Relaxed structures: TaB2

In strained TaB2, one Ta atom in 8 was replaced by Zr, Nb or Hf. All runs used one cell of 24 atoms, in which the atoms and the lattice normal to the strained plane relaxed.

TaB2 (P6/mmm), under +0.75% of biaxial strain in the (0001) plane, relaxed in LAK (VASP):
{"group": "P6/mmm", "cell": {"a": 3.121, "c": 3.338}, "sites": [["B", "2d", "1/3", "2/3", 0.5], ["Ta", "1a", 0, 0, 0]]}

Zr substituting for Ta in TaB2 (P6/mmm), under +0.75% of biaxial strain in the (0001) plane, 1 in 8, relaxed in PBE (GPAW):
{"group": "P6/mmm", "cell": {"a": 6.242, "c": 6.673}, "sites": [["B", "4h", "1/3", "2/3", 0.2514], ["B", "12o", 0.1674, 0.3348, 0.252], ["Ta", "1b", 0, 0, 0.5], ["Ta", "3f", 0, 0.5, 0], ["Ta", "3g", 0, 0.5, 0.5], ["Zr", "1a", 0, 0, 0]]}

Nb substituting for Ta in TaB2 (P6/mmm), under +0.75% of biaxial strain in the (0001) plane, 1 in 8, relaxed in PBE (GPAW):
{"group": "P6/mmm", "cell": {"a": 6.242, "c": 6.625}, "sites": [["B", "4h", "1/3", "2/3", 0.2502], ["B", "12o", 0.1667, 0.3335, 0.2503], ["Nb", "1a", 0, 0, 0], ["Ta", "1b", 0, 0, 0.5], ["Ta", "3f", 0, 0.5, 0], ["Ta", "3g", 0, 0.5, 0.5]]}

Hf substituting for Ta in TaB2 (P6/mmm), under +0.75% of biaxial strain in the (0001) plane, 1 in 8, relaxed in PBE (GPAW):
{"group": "P6/mmm", "cell": {"a": 6.242, "c": 6.663}, "sites": [["B", "4h", "1/3", "2/3", 0.251], ["B", "12o", 0.1672, 0.3343, 0.2514], ["Hf", "1a", 0, 0, 0], ["Ta", "1b", 0, 0, 0.5], ["Ta", "3f", 0, 0.5, 0], ["Ta", "3g", 0, 0.5, 0.5]]}

Hf substituting for Ta in TaB2 (P6/mmm), under +0.75% of biaxial strain in the (0001) plane, 1 in 8, relaxed in LAK (VASP):
{"group": "P6/mmm", "cell": {"a": 6.242, "c": 6.713}, "sites": [["B", "4h", "1/3", "2/3", 0.2511], ["B", "12o", 0.167, 0.3341, 0.251], ["Hf", "1a", 0, 0, 0], ["Ta", "1b", 0, 0, 0.5], ["Ta", "3f", 0, 0.5, 0], ["Ta", "3g", 0, 0.5, 0.5]]}
